Relaxed structures from a DFT study of interstitial Na in Y2O3 (Ia-3)

They can include metastable forms and reference structures, such as a clean host or a free molecule. Learned potentials proposed many of the starting structures, and made any amorphous part.

A periodic cell (NaO48Y32, charge +1), relaxed in r2SCAN:
81
Lattice="0 0 -10.6087 0 10.6087 0 10.6087 0 0" pbc="T T T"
Y 0.004 5.297 -10.592
Y 5.309 10.603 -10.603
O 3.813 1.378 -9.572
O 6.776 3.915 -9.587
O 1.516 6.683 -9.561
O 9.072 9.231 -9.516
O 9.562 1.515 -9.228
O 1.05 3.812 -9.225
O 6.396 6.837 -9.229
O 4.242 9.11 -9.232
O 6.68 1.06 -9.111
O 3.929 4.272 -9.12
O 9.23 6.397 -9.074
O 1.387 9.586 -9.136
Y 5.279 2.646 -8.309
Y 0.12 7.974 -8.307
Y 2.991 0.018 -7.963
Y 7.605 5.181 -7.975
Na 7.958 7.952 -7.955
Y 8.307 0.119 -7.938
Y 2.311 5.283 -7.948
Y 0.024 2.656 -7.603
Y 5.184 7.938 -7.606
O 1.374 1.03 -6.792
O 9.232 4.243 -6.801
O 3.916 6.325 -6.777
O 6.683 9.513 -6.839
O 4.253 1.49 -6.688
O 6.352 3.787 -6.685
O 1.061 6.801 -6.681
O 9.516 9.072 -6.681
O 6.84 6.679 -6.395
O 3.787 9.229 -6.351
O 9.136 1.386 -6.325
O 1.489 3.924 -6.339
Y 5.3 0.004 -5.32
Y 2.65 2.304 -5.296
Y 7.964 2.99 -5.285
Y 5.321 5.3 -5.299
Y 10.604 5.309 -5.308
Y 2.648 7.602 -5.279
Y 0.004 10.591 -5.3
Y 7.937 8.305 -5.183
O 6.793 1.373 -4.273
O 3.821 3.924 -4.265
O 1.491 9.224 -4.253
O 9.111 6.681 -4.241
O 1.037 1.483 -3.925
O 9.572 3.814 -3.925
O 4.273 6.791 -3.929
O 6.325 9.134 -3.916
O 3.926 1.036 -3.821
O 6.689 4.253 -3.812
O 1.379 6.34 -3.813
O 9.229 9.559 -3.787
Y 5.298 2.65 -3
Y 0.02 7.949 -2.991
Y 2.304 0.006 -2.651
Y 3 5.296 -2.653
Y 8.309 5.279 -2.655
Y 7.603 0.023 -2.648
Y 0.006 2.652 -2.304
Y 5.285 7.963 -2.311
O 9.223 1.049 -1.491
O 1.378 4.266 -1.482
O 6.683 6.351 -1.515
O 3.924 9.572 -1.49
O 6.341 1.489 -1.378
O 4.266 3.819 -1.378
O 9.587 6.777 -1.387
O 1.03 9.12 -1.374
O 6.801 9.231 -1.061
O 1.482 1.377 -1.038
O 9.119 3.929 -1.031
O 3.813 6.687 -1.049
Y 7.975 7.605 -0.119
Y 10.592 0.004 -0.005
Y 7.95 2.311 -0.018
Y 2.653 2.998 -0.006
Y 5.299 5.319 -0.004
Y 2.656 8.309 -0.025

A periodic cell (NaO48Y32, charge -1), relaxed in r2SCAN:
81
Lattice="0 0 -10.6087 0 10.6087 0 10.6087 0 0" pbc="T T T"
Y 5.261 0.019 -10.596
Y 7.957 2.306 -10.607
Y 0.018 5.26 -10.597
Y 2.656 8.306 -10.595
O 6.805 3.932 -9.564
O 1.517 6.653 -9.552
O 3.703 1.391 -9.518
O 9.059 9.193 -9.461
Na 1.25 1.249 -9.373
O 9.575 1.482 -9.239
O 1.096 3.706 -9.223
O 6.354 6.814 -9.236
O 4.256 9.118 -9.19
O 6.651 1.062 -9.094
O 3.947 4.285 -9.148
O 9.258 6.329 -9.137
O 1.369 9.577 -9.137
Y 5.298 2.666 -8.294
Y 0.004 7.957 -8.306
Y 8.307 0.019 -7.958
Y 2.324 5.299 -7.95
Y 7.609 5.345 -7.987
Y 3.074 10.52 -7.863
Y 5.336 7.939 -7.613
Y 10.518 2.751 -7.538
O 1.389 1.094 -6.911
O 9.199 4.326 -6.761
O 3.927 6.336 -6.793
O 6.686 9.579 -6.792
O 4.283 1.465 -6.67
O 6.335 3.818 -6.688
O 1.052 6.805 -6.683
O 9.592 9.129 -6.71
O 9.116 1.422 -6.355
O 6.798 6.688 -6.354
O 1.467 3.946 -6.331
O 3.853 9.199 -6.289
Y 0.017 0.018 -5.352
Y 5.354 0 -5.253
Y 2.665 2.321 -5.317
Y 7.94 3.004 -5.277
Y 5.316 5.313 -5.298
Y 0.001 5.358 -5.259
Y 2.628 7.608 -5.267
Y 7.965 8.327 -5.324
O 6.813 1.378 -4.263
O 3.818 3.927 -4.279
O 9.092 6.711 -4.262
O 1.477 9.257 -4.286
O 1.063 1.519 -3.963
O 9.205 9.67 -3.999
O 9.579 3.82 -3.927
O 4.262 6.799 -3.925
O 6.352 9.089 -3.904
O 3.931 1.052 -3.809
O 6.688 4.26 -3.814
O 1.379 6.351 -3.802
Y 5.346 2.627 -3.005
Y 10.448 8.071 -2.934
Y 2.309 0.006 -2.657
Y 3.004 5.337 -2.674
Y 8.33 5.29 -2.65
Y 7.678 10.446 -2.541
Y 0.02 2.656 -2.307
Y 5.29 7.966 -2.284
O 9.192 1.154 -1.556
O 1.424 4.259 -1.498
O 6.712 6.352 -1.525
O 3.903 9.593 -1.484
O 6.33 1.479 -1.357
O 4.329 3.854 -1.415
O 9.672 6.613 -1.408
O 1.153 9.06 -1.422
O 1.484 1.376 -1.043
O 9.129 3.903 -1.022
O 3.822 6.687 -1.035
O 6.614 9.206 -0.941
Y 10.303 10.305 -0.31
Y 8.072 7.68 -0.168
Y 2.754 3.079 -0.097
Y 5.361 5.357 -0.004

A periodic cell (NaO48Y32, atomic moments summing to 0.6 μB), relaxed in r2SCAN:
81
Lattice="0 0 -10.6087 0 10.6087 0 10.6087 0 0" pbc="T T T"
Y 5.277 0.013 -10.599
Y 7.957 2.313 -10.606
Y 0.017 5.277 -10.602
Y 2.659 8.309 -10.601
O 6.803 3.932 -9.565
O 1.512 6.665 -9.558
O 3.713 1.386 -9.531
O 9.062 9.188 -9.488
Na 1.273 1.273 -9.338
O 9.593 1.46 -9.251
O 1.083 3.715 -9.228
O 3.941 4.281 -9.152
O 6.367 6.815 -9.242
O 4.264 9.111 -9.199
O 1.361 9.594 -9.156
O 6.665 1.057 -9.102
O 9.254 6.33 -9.127
Y 5.299 2.659 -8.3
Y 0.009 7.957 -8.301
Y 8.309 0.014 -7.954
Y 2.315 5.3 -7.956
Y 7.608 5.331 -7.976
Y 3.079 10.516 -7.868
Y 5.337 7.939 -7.609
Y 10.516 2.745 -7.534
O 1.386 1.082 -6.898
O 9.197 4.318 -6.759
O 3.929 6.334 -6.8
O 6.689 9.575 -6.794
O 4.28 1.462 -6.675
O 6.334 3.813 -6.686
O 1.051 6.803 -6.683
O 9.589 9.13 -6.7
O 6.802 6.685 -6.355
O 9.112 1.415 -6.348
O 1.463 3.941 -6.334
O 3.855 9.197 -6.297
Y 0.013 0.015 -5.336
Y 2.66 2.315 -5.315
Y 7.939 3.006 -5.277
Y 5.315 5.315 -5.299
Y 10.605 5.348 -5.269
Y 2.639 7.608 -5.282
Y 7.968 8.32 -5.324
Y 5.345 10.605 -5.266
O 3.814 3.929 -4.28
O 9.095 6.703 -4.254
O 1.488 9.253 -4.284
O 6.814 1.372 -4.25
O 1.058 1.512 -3.949
O 9.576 3.82 -3.925
O 4.261 6.803 -3.929
O 6.361 9.094 -3.913
O 9.224 9.624 -3.925
O 3.931 1.051 -3.81
O 6.686 4.261 -3.812
O 1.373 6.365 -3.8
Y 5.332 2.639 -3.007
Y 10.53 8.011 -2.979
Y 2.313 0.009 -2.655
Y 3.007 5.338 -2.674
Y 8.321 5.291 -2.647
Y 7.634 10.53 -2.604
Y 0.014 2.659 -2.305
Y 5.292 7.969 -2.294
O 9.187 1.125 -1.553
O 1.415 4.265 -1.504
O 6.704 6.361 -1.521
O 3.914 9.59 -1.484
O 6.33 1.488 -1.362
O 4.319 3.855 -1.417
O 9.626 6.689 -1.389
O 1.125 9.062 -1.426
O 1.459 1.362 -1.019
O 9.132 3.914 -1.025
O 3.823 6.691 -1.038
O 6.69 9.226 -0.988
Y 10.338 10.339 -0.276
Y 2.746 3.08 -0.098
Y 8.012 7.636 -0.085
Y 5.35 5.346 -0.01

A periodic cell (NaO48Y32, atomic moments summing to 0.6 μB), relaxed in r2SCAN:
81
Lattice="0 0 -10.6087 0 10.6087 0 10.6087 0 0" pbc="T T T"
Y 5.358 0.009 -10.577
Y 5.334 5.316 -10.593
Y 0.02 5.351 -10.595
Y 7.995 7.653 -10.602
Y 2.685 8.327 -10.598
Y 0.125 0.12 -10.513
Y 2.603 2.973 -10.52
O 3.943 1.413 -9.61
O 1.52 6.72 -9.565
O 9.183 9.262 -9.564
O 6.872 3.955 -9.5
O 9.493 1.57 -9.216
O 1.03 3.953 -9.206
O 6.371 6.851 -9.207
O 4.285 9.156 -9.213
O 6.73 1.108 -9.05
O 3.934 4.304 -9.099
O 9.248 6.407 -9.098
O 1.422 9.527 -9.085
Y 5.237 2.695 -8.3
Y 0.05 7.976 -8.287
Y 2.969 0.101 -8.006
Y 8.338 10.519 -7.956
Na 8.024 2.698 -7.937
Y 2.325 5.354 -7.946
Y 7.638 5.452 -7.916
Y 0.249 2.561 -7.669
Y 5.285 8.002 -7.585
O 9.267 4.249 -6.827
O 3.955 6.361 -6.769
O 6.706 9.571 -6.788
O 4.274 1.539 -6.675
O 6.431 3.798 -6.663
O 1.075 6.817 -6.664
O 9.582 9.107 -6.655
O 1.431 0.979 -6.638
O 9.118 1.395 -6.378
O 1.557 3.921 -6.344
O 6.797 6.717 -6.304
O 3.824 9.268 -6.331
Y 0.001 0.011 -5.256
Y 5.322 0.025 -5.309
Y 0.037 5.308 -5.323
Y 5.324 5.309 -5.282
Y 2.682 7.638 -5.28
Y 7.974 8.316 -5.266
Y 2.682 2.308 -5.25
Y 8.019 3.025 -5.182
O 9.154 6.696 -4.268
O 6.835 1.401 -4.237
O 3.845 3.939 -4.226
O 1.505 9.239 -4.239
O 1.05 1.509 -3.898
O 9.617 3.853 -3.901
O 4.296 6.805 -3.905
O 6.363 9.145 -3.911
O 3.962 1.053 -3.798
O 6.714 4.277 -3.772
O 1.413 6.351 -3.797
O 9.246 9.56 -3.775
Y 5.312 2.664 -2.963
Y 0.046 7.974 -2.972
Y 2.341 0.004 -2.64
Y 7.645 0.005 -2.638
Y 3.027 5.314 -2.611
Y 8.338 5.355 -2.639
Y 0.051 2.684 -2.292
Y 5.33 7.974 -2.289
O 9.274 1.079 -1.487
O 1.404 4.29 -1.454
O 6.717 6.369 -1.469
O 3.974 9.587 -1.473
O 6.372 1.49 -1.379
O 9.583 6.837 -1.37
O 1.08 9.156 -1.35
O 4.297 3.82 -1.337
O 1.549 1.414 -1.105
O 9.133 3.965 -1.049
O 3.853 6.7 -1.018
O 6.842 9.248 -1.032
Y 7.972 2.328 -0.103

A periodic cell (NaO48Y32, charge -1), relaxed in r2SCAN:
81
Lattice="0 0 -10.6087 0 10.6087 0 10.6087 0 0" pbc="T T T"
Y 7.915 2.28 -10.603
Y 5.279 5.287 -10.566
Y 10.596 5.334 -10.577
Y 7.924 7.616 -10.584
Y 2.634 8.293 -10.594
Y 10.558 10.581 -10.578
Y 2.697 3.012 -10.544
O 3.821 1.36 -9.551
O 6.777 3.901 -9.565
O 9.088 9.221 -9.568
O 1.475 6.692 -9.525
O 6.684 0.917 -9.284
O 9.541 1.477 -9.217
O 1.036 3.83 -9.205
O 6.327 6.786 -9.21
O 4.227 9.103 -9.236
O 3.901 4.286 -9.078
O 9.213 6.338 -9.074
O 1.346 9.573 -9.096
Y 10.562 7.986 -8.301
Y 5.433 2.522 -8.228
Y 2.965 0.011 -7.956
Y 2.306 5.311 -7.911
Y 7.568 5.303 -7.943
Y 8.162 0.126 -7.836
Y 10.573 2.656 -7.722
Y 5.266 7.948 -7.612
O 1.34 1.085 -6.789
O 3.889 6.377 -6.751
O 6.656 9.464 -6.813
O 4.141 1.513 -6.691
O 6.147 4.008 -6.732
O 9.173 4.198 -6.711
O 1.034 6.864 -6.663
O 9.532 9.102 -6.668
O 3.79 9.26 -6.36
O 1.413 3.945 -6.28
O 6.792 6.698 -6.321
O 9.227 1.357 -6.209
Y 7.635 2.822 -5.581
Y 5.377 0.089 -5.398
Y 2.705 2.324 -5.29
Y 5.294 5.368 -5.253
Y 10.54 5.466 -5.291
Y 2.664 7.653 -5.277
Y 7.912 8.316 -5.286
Y 0.039 10.473 -5.331
Na 10.482 2.71 -5.121
O 6.781 1.378 -4.161
O 3.793 3.958 -4.234
O 9.066 6.734 -4.216
O 1.512 9.232 -4.204
O 1.036 1.489 -3.865
O 6.694 4.241 -3.851
O 4.223 6.83 -3.888
O 6.336 9.131 -3.924
O 3.921 1.078 -3.809
O 1.358 6.398 -3.791
O 9.243 9.571 -3.794
O 9.807 4.028 -3.703
Y 5.303 2.671 -2.975
Y 10.59 7.972 -2.94
Y 2.311 0.026 -2.626
Y 2.965 5.318 -2.626
Y 8.293 5.277 -2.644
Y 7.603 10.607 -2.639
Y 5.297 7.96 -2.301
Y 0.021 2.679 -2.15
O 9.217 1.039 -1.465
O 6.658 6.335 -1.476
O 3.894 9.539 -1.506
O 6.314 1.493 -1.388
O 4.253 3.819 -1.358
O 1.406 4.287 -1.397
O 9.547 6.802 -1.344
O 1.026 9.125 -1.349
O 6.778 9.21 -1.052
O 1.505 1.379 -0.972
O 9.108 3.926 -0.965
O 3.79 6.681 -1.021
Y 5.267 10.593 -0.034

A periodic cell (NaO48Y32, charge -1), relaxed in r2SCAN:
81
Lattice="0 0 -10.6087 0 10.6087 0 10.6087 0 0" pbc="T T T"
Y 5.323 0.027 -10.584
Y 0.029 5.307 -10.595
Y 7.977 7.611 -10.599
Y 2.682 8.28 -10.581
Y 0.04 10.6 -10.579
Y 7.937 2.292 -10.532
Y 2.638 3.015 -10.497
O 3.822 1.393 -9.566
O 6.788 3.929 -9.562
O 1.507 6.675 -9.601
O 9.155 9.215 -9.561
O 3.91 4.376 -9.277
O 6.365 6.796 -9.251
O 9.594 1.473 -9.212
O 1.014 3.819 -9.198
O 4.293 9.119 -9.231
O 6.705 1.002 -9.104
O 9.251 6.34 -9.12
O 1.412 9.549 -9.108
Y 0.047 7.916 -8.293
Y 5.185 2.765 -8.216
Y 7.628 5.299 -7.96
Y 3.049 10.585 -7.952
Y 8.314 10.59 -7.943
Y 2.397 5.17 -7.835
Y 0.004 2.648 -7.58
Y 5.333 7.953 -7.612
O 1.433 1.033 -6.806
O 9.23 4.273 -6.794
O 3.924 6.442 -6.822
O 6.717 9.54 -6.768
O 4.42 1.302 -6.716
O 6.453 3.791 -6.696
O 1.047 6.763 -6.664
O 9.604 9.101 -6.674
O 6.8 6.663 -6.367
O 9.14 1.365 -6.338
O 3.828 9.212 -6.316
O 1.343 3.894 -6.242
Y 2.831 2.408 -5.573
Y 5.203 5.198 -5.417
Y 0.049 0.033 -5.294
Y 7.976 2.99 -5.322
Y 10.589 5.303 -5.291
Y 2.655 7.607 -5.326
Y 7.975 8.276 -5.314
Y 5.324 10.561 -5.268
O 1.492 9.208 -4.268
O 6.846 1.354 -4.242
O 9.108 6.686 -4.234
O 3.769 3.919 -4.141
O 1.037 1.497 -3.874
O 9.535 3.806 -3.899
O 4.25 6.808 -3.936
O 6.399 9.086 -3.905
O 3.949 1.082 -3.776
O 6.686 4.258 -3.84
O 1.37 6.361 -3.788
O 9.256 9.573 -3.806
Y 5.427 2.658 -2.996
Y 10.596 7.949 -2.991
Na 2.624 2.641 -2.705
Y 8.288 5.307 -2.657
Y 2.312 10.504 -2.679
Y 3.013 5.416 -2.634
Y 7.64 10.581 -2.632
Y 10.483 2.619 -2.285
Y 5.336 7.955 -2.317
O 1.379 4.205 -1.531
O 6.704 6.359 -1.514
O 3.946 9.556 -1.502
O 9.225 1.004 -1.435
O 6.387 1.496 -1.368
O 4.232 3.753 -1.404
O 9.575 6.788 -1.375
O 1.061 9.092 -1.372
O 1.537 1.373 -1.074
O 9.085 3.92 -1.021
O 3.857 6.703 -1.046
O 6.811 9.228 -1.028
Y 5.337 5.282 -0.037

A periodic cell (NaO96Y64, charge +1), relaxed in r2SCAN:
161
Lattice="-10.6087 -10.6087 0 -10.6087 0 -10.6087 0 -10.6087 -10.6087" pbc="T T T"
O -12.142 -11.988 -20.127
O -14.822 -14.38 -19.838
O -17.287 -16.941 -19.725
Y -13.611 -16.035 -18.584
Na -13.258 -13.264 -18.563
Y -12.911 -10.488 -18.548
Y -16.034 -13.279 -18.216
Y -10.592 -7.942 -18.213
O -17.305 -14.89 -17.39
O -14.534 -11.7 -17.447
O -9.236 -9.581 -17.406
O -16.963 -19.723 -17.295
O -14.868 -17.426 -17.295
O -11.699 -12.142 -17.292
O -19.724 -17.296 -16.952
O -14.38 -14.535 -17.003
O -12.085 -9.217 -16.936
Y -13.253 -18.237 -15.901
Y -15.9 -15.92 -15.907
Y -18.58 -13.613 -15.896
Y -10.602 -10.622 -15.907
Y -7.958 -8.306 -15.909
Y -13.279 -12.911 -15.792
O -14.425 -19.839 -14.872
O -17.398 -17.291 -14.879
O -12.108 -14.535 -14.852
O -9.117 -11.993 -14.868
O -14.421 -9.235 -14.886
O -11.648 -17.404 -14.538
O -16.941 -14.421 -14.54
O -14.891 -12.085 -14.522
O -9.575 -9.124 -14.536
O -11.648 -6.798 -14.53
O -14.529 -16.959 -14.422
O -19.834 -14.874 -14.42
O -9.233 -14.874 -14.422
O -11.99 -11.654 -14.4
O -6.686 -9.566 -14.422
Y -15.918 -18.568 -13.607
Y -10.597 -13.269 -13.591
Y -18.216 -15.918 -13.263
Y -8.302 -10.604 -13.259
Y -2.999 -10.602 -13.274
Y -12.909 -5.322 -13.276
Y -12.914 -15.92 -13.249
Y -13.614 -10.591 -13.247
Y -10.605 -18.563 -12.916
Y -15.92 -13.26 -12.906
Y -5.317 -13.253 -12.932
Y -10.604 -7.955 -12.912
O -11.993 -20.172 -12.101
O -9.228 -16.955 -12.101
O -14.534 -14.866 -12.107
O -17.297 -11.647 -12.103
O -6.681 -11.647 -12.1
O -11.99 -9.558 -12.103
O -9.231 -6.338 -12.094
O -11.647 -14.423 -11.981
O -20.19 -12.101 -11.983
O -9.568 -12.097 -11.988
O -14.875 -9.115 -11.993
O -4.266 -9.118 -11.986
O -6.347 -6.796 -11.991
O -11.632 -3.828 -12.001
O -12.098 -17.292 -11.651
O -17.407 -14.532 -11.659
O -6.797 -14.529 -11.654
O -14.421 -11.983 -11.652
O -3.806 -11.987 -11.671
O -9.118 -9.227 -11.652
O -12.101 -6.678 -11.637
Y -13.243 -3.002 -10.73
Y -7.956 -18.215 -10.614
Y -15.912 -15.908 -10.611
Y -10.608 -15.911 -10.605
Y -5.312 -15.899 -10.616
Y -13.259 -13.603 -10.608
Y -18.551 -12.908 -10.627
Y -7.97 -12.914 -10.616
Y -15.913 -10.609 -10.609
Y -10.614 -10.607 -10.608
Y -5.304 -10.61 -10.608
Y -0.014 -10.602 -10.617
Y -13.262 -8.312 -10.616
Y -2.66 -8.285 -10.622
Y -7.954 -7.611 -10.614
Y -10.602 -5.311 -10.596
O -9.112 -14.533 -9.562
O -12.104 -11.985 -9.565
O -17.407 -9.225 -9.571
O -6.796 -9.232 -9.571
O -14.437 -6.696 -9.587
O -3.814 -6.676 -9.572
O -9.096 -3.923 -9.564
O -9.559 -17.407 -9.228
O -14.869 -14.417 -9.233
O -16.956 -12.101 -9.235
O -6.366 -12.107 -9.232
O -11.656 -9.112 -9.23
O -1.046 -9.096 -9.228
O -9.564 -6.796 -9.225
O -11.985 -14.868 -9.114
O -9.237 -11.647 -9.119
O -14.539 -9.566 -9.117
O -3.927 -9.547 -9.111
O -6.683 -6.345 -9.12
O -11.987 -4.214 -9.075
O -9.217 -1.023 -9.134
Y -10.611 -13.258 -8.299
Y -15.931 -7.971 -8.31
Y -5.311 -7.944 -8.304
Y -10.487 -2.634 -8.307
Y -8.312 -15.919 -7.956
Y -18.21 -10.602 -7.958
Y -12.919 -10.61 -7.955
Y -7.628 -10.596 -7.965
Y -2.995 -5.302 -7.96
Y -8.286 -5.317 -7.949
Y -10.602 -7.969 -7.61
Y -5.303 -2.654 -7.616
O -14.538 -11.653 -6.801
O -9.23 -9.567 -6.794
O -11.987 -6.366 -6.804
O -1.375 -6.347 -6.797
O -6.676 -4.266 -6.795
O -9.567 -14.42 -6.68
O -11.654 -12.104 -6.681
O -6.35 -9.116 -6.689
O -4.258 -6.801 -6.685
O -9.547 -3.806 -6.683
O -6.817 -11.989 -6.351
O -6.802 -1.379 -6.352
O -12.099 -9.237 -6.343
O -9.118 -6.681 -6.344
O -3.809 -3.928 -6.349
Y -13.264 -12.919 -5.307
Y -10.611 -10.613 -5.304
Y -5.311 -10.601 -5.319
Y -7.959 -8.302 -5.301
Y -2.652 -7.601 -5.299
Y -10.61 -5.303 -5.306
Y -5.3 -5.305 -5.307
Y -0.001 -5.303 -5.306
Y -7.944 -2.999 -5.298
Y -5.306 -0.002 -5.31
O -9.115 -11.99 -4.255
O -6.796 -6.686 -4.263
O -1.493 -3.929 -4.263
O -9.567 -9.117 -3.924
O -6.346 -3.815 -3.926
O -4.267 -1.49 -3.933
O -11.989 -11.656 -3.808
O -6.683 -9.574 -3.82
O -3.924 -6.354 -3.811
Y -10.603 -13.262 -3.008
Y -5.31 -7.958 -3.002
Y -8.307 -10.604 -2.651
Y -7.611 -5.308 -2.655
O -3.924 -4.259 -1.513
O -6.339 -6.789 -1.378
O -9.124 -9.231 -1.035

A periodic cell (NaO96Y64, charge -1), relaxed in r2SCAN:
161
Lattice="-10.6087 -10.6087 0 -10.6087 0 -10.6087 0 -10.6087 -10.6087" pbc="T T T"
O -12.16 -12.028 -20.061
Na -19.979 -19.979 -19.98
O -17.29 -16.948 -19.755
O -14.881 -14.418 -19.841
Y -13.602 -15.888 -18.594
Y -12.921 -10.6 -18.561
Y -15.915 -13.27 -18.236
Y -10.706 -7.876 -18.141
O -9.239 -9.553 -17.496
O -17.303 -14.884 -17.407
O -14.543 -11.653 -17.399
O -16.949 -19.755 -17.289
O -14.885 -17.408 -17.303
O -11.645 -12.101 -17.267
O -14.421 -14.534 -16.958
O -19.756 -17.289 -16.948
O -12.109 -9.21 -16.93
Y -13.271 -18.236 -15.914
Y -15.915 -15.914 -15.914
Y -18.594 -13.602 -15.888
Y -13.267 -12.916 -15.919
Y -10.611 -10.611 -15.929
Y -7.951 -8.3 -15.926
Y -10.609 -5.262 -15.868
O -14.418 -19.841 -14.881
O -17.408 -17.303 -14.884
O -12.111 -14.531 -14.871
O -9.123 -11.991 -14.892
O -14.427 -9.241 -14.872
O -9.564 -9.115 -14.567
O -11.654 -17.399 -14.542
O -16.958 -14.42 -14.534
O -14.872 -12.11 -14.531
O -11.656 -6.808 -14.539
O -14.535 -16.958 -14.42
O -19.841 -14.882 -14.418
O -9.242 -14.872 -14.426
O -11.989 -11.644 -14.425
O -6.689 -9.571 -14.424
Y -15.888 -18.594 -13.602
Y -10.619 -13.263 -13.615
Y -18.236 -15.914 -13.27
Y -12.916 -15.919 -13.267
Y -13.615 -10.618 -13.263
Y -8.314 -10.617 -13.274
Y -12.911 -5.326 -13.262
Y -2.941 -10.759 -13.171
Y -10.6 -18.561 -12.92
Y -15.92 -13.267 -12.915
Y -5.327 -13.262 -12.91
Y -10.614 -7.972 -12.924
O -12.029 -20.061 -12.159
O -9.211 -16.929 -12.107
O -14.532 -14.871 -12.11
O -6.741 -11.654 -12.105
O -17.268 -11.644 -12.102
O -11.997 -9.588 -12.111
O -9.222 -6.387 -12.111
O -11.645 -14.425 -11.988
O -20.062 -12.159 -12.029
O -9.589 -12.111 -11.997
O -14.892 -9.123 -11.991
O -4.272 -9.139 -11.969
O -6.341 -6.808 -11.993
O -11.585 -3.992 -12.026
O -17.399 -14.543 -11.653
O -6.809 -14.539 -11.655
O -9.122 -9.247 -11.665
O -12.106 -6.741 -11.655
O -12.102 -17.268 -11.644
O -14.426 -11.988 -11.644
O -3.992 -12.026 -11.584
Y -13.171 -2.939 -10.76
Y -7.876 -18.141 -10.706
Y -10.612 -15.93 -10.61
Y -5.262 -15.867 -10.608
Y -13.264 -13.615 -10.618
Y -18.562 -12.92 -10.6
Y -7.972 -12.924 -10.613
Y -15.931 -10.611 -10.611
Y -10.618 -10.617 -10.617
Y -5.342 -10.607 -10.606
Y -13.274 -8.314 -10.617
Y -2.652 -8.297 -10.61
Y -7.955 -7.625 -10.62
Y -10.607 -5.341 -10.607
Y -5.31 -5.317 -10.625
O -9.116 -14.567 -9.563
O -12.112 -11.997 -9.588
O -17.497 -9.239 -9.552
O -14.424 -6.689 -9.571
O -3.818 -6.684 -9.568
O -9.11 -3.939 -9.562
O -6.829 -9.229 -9.545
O -9.553 -17.496 -9.239
O -14.873 -14.426 -9.241
O -16.931 -12.108 -9.21
O -6.388 -12.111 -9.221
O -11.666 -9.122 -9.246
O -1.041 -9.132 -9.229
O -9.545 -6.829 -9.229
O -11.992 -14.891 -9.122
O -9.247 -11.665 -9.122
O -14.568 -9.564 -9.115
O -3.94 -9.562 -9.109
O -6.682 -6.346 -9.126
O -11.969 -4.271 -9.138
O -9.23 -1.04 -9.133
Y -10.618 -13.274 -8.313
Y -15.928 -7.95 -8.301
Y -5.316 -7.964 -8.303
Y -10.611 -2.652 -8.297
Y -8.301 -15.927 -7.95
Y -12.925 -10.613 -7.971
Y -7.625 -10.619 -7.955
Y -8.304 -5.315 -7.964
Y -3.019 -5.305 -7.967
Y -18.142 -10.706 -7.876
Y -10.62 -7.955 -7.625
Y -5.286 -2.679 -7.605
O -14.54 -11.656 -6.808
O -9.229 -9.545 -6.829
O -11.994 -6.34 -6.808
O -1.42 -6.303 -6.762
O -6.688 -4.275 -6.803
O -9.572 -14.424 -6.689
O -11.655 -12.105 -6.74
O -6.347 -9.126 -6.681
O -4.276 -6.803 -6.687
O -9.569 -3.818 -6.684
O -12.112 -9.222 -6.387
O -3.824 -3.939 -6.364
O -6.808 -11.994 -6.341
O -9.126 -6.681 -6.347
O -6.762 -1.419 -6.303
Y -13.263 -12.911 -5.326
Y -15.868 -10.608 -5.262
Y -10.608 -10.607 -5.341
Y -5.317 -10.625 -5.31
Y -7.965 -8.304 -5.315
Y -2.68 -7.605 -5.285
Y -10.625 -5.31 -5.316
Y -5.308 -5.307 -5.307
Y -7.968 -3.018 -5.305
O -9.139 -11.97 -4.271
O -6.804 -6.687 -4.276
O -1.525 -3.919 -4.268
O -12.026 -11.585 -3.991
O -9.563 -9.11 -3.939
O -6.365 -3.823 -3.939
O -4.269 -1.524 -3.919
O -6.685 -9.569 -3.818
O -3.94 -6.364 -3.823
Y -5.306 -7.968 -3.018
Y -10.76 -13.171 -2.941
Y -8.297 -10.61 -2.652
Y -7.606 -5.285 -2.679
O -3.919 -4.267 -1.525
O -6.303 -6.761 -1.419
O -9.133 -9.23 -1.04
Y -0.309 -0.308 -0.309

A periodic cell (NaO48Y32, charge +1), relaxed in r2SCAN:
81
Lattice="0 0 -10.6087 0 10.6087 0 10.6087 0 0" pbc="T T T"
Y 10.604 0.013 -10.586
Y 7.987 2.273 -10.582
Y 2.667 2.997 -10.581
Y 0.025 5.302 -10.577
Y 7.978 7.608 -10.576
Y 5.315 10.595 -10.579
O 3.824 1.369 -9.531
O 6.852 3.882 -9.536
O 1.588 6.67 -9.523
O 9.13 9.218 -9.533
O 9.577 1.477 -9.2
O 1.048 3.787 -9.185
Na 3.988 6.632 -9.217
O 6.308 6.753 -9.219
O 4.256 9.036 -9.203
O 6.689 1.018 -9.082
O 3.962 4.315 -9.126
O 9.252 6.348 -9.082
O 1.393 9.565 -9.119
Y 5.315 2.646 -8.271
Y 0.025 7.951 -8.269
Y 7.621 5.303 -7.928
Y 3.016 10.595 -7.928
Y 8.332 10.606 -7.927
Y 2.227 5.199 -7.843
Y 10.595 2.618 -7.573
Y 5.421 8.043 -7.49
O 3.942 6.368 -6.86
O 1.395 1.021 -6.776
O 9.238 4.253 -6.765
O 4.277 1.491 -6.658
O 6.355 3.818 -6.659
O 1.047 6.756 -6.654
O 9.599 9.104 -6.656
O 6.742 9.604 -6.723
O 9.129 1.369 -6.315
O 1.462 3.877 -6.279
O 6.827 6.699 -6.31
O 3.866 9.232 -6.309
Y 5.329 0.016 -5.254
Y 2.666 2.287 -5.273
Y 7.968 2.992 -5.279
Y 5.318 5.304 -5.285
Y 10.604 5.292 -5.256
Y 2.67 7.608 -5.291
Y 0.018 10.602 -5.277
Y 8.001 8.311 -5.247
O 3.822 3.931 -4.253
O 1.516 9.223 -4.252
O 6.82 1.376 -4.224
O 9.143 6.681 -4.229
O 1.055 1.49 -3.9
O 9.575 3.8 -3.896
O 4.269 6.796 -3.903
O 6.365 9.113 -3.887
O 3.94 1.044 -3.791
O 6.695 4.269 -3.788
O 1.401 6.344 -3.785
O 9.251 9.563 -3.777
Y 5.324 2.633 -2.998
Y 0.017 7.952 -2.981
Y 2.311 0.02 -2.651
Y 3.013 5.304 -2.626
Y 8.349 5.297 -2.639
Y 7.626 10.6 -2.617
Y 0.019 2.651 -2.276
Y 5.318 7.952 -2.272
O 9.244 1.043 -1.469
O 1.4 4.265 -1.456
O 6.739 6.346 -1.506
O 3.922 9.566 -1.481
O 4.276 3.767 -1.389
O 1.022 9.153 -1.388
O 6.354 1.487 -1.346
O 9.602 6.798 -1.341
O 1.506 1.38 -1.015
O 9.133 3.923 -1.006
O 6.804 9.218 -1.006
O 3.875 6.654 -0.946
Y 5.5 5.12 -0.157
Y 2.584 8.382 -0.068
